Relaxed structures: HfGeO4

In HfGeO4, a fraction x of the Hf atoms was replaced by Zr. Every composition used one cell of 12 atoms with 2 of these sites, and the atoms and the lattice relaxed.

ZrGeO4 (I41/a), relaxed in PBE (VASP):
{"group": "I4_1/a", "origin": 2, "cell": {"a": 4.913, "c": 10.696}, "sites": [["Ge", "4b", 0, 0.25, 0.625], ["O", "16f", 0.1741, 0.4824, 0.2934], ["Zr", "4a", 0, 0.25, 0.125]]}
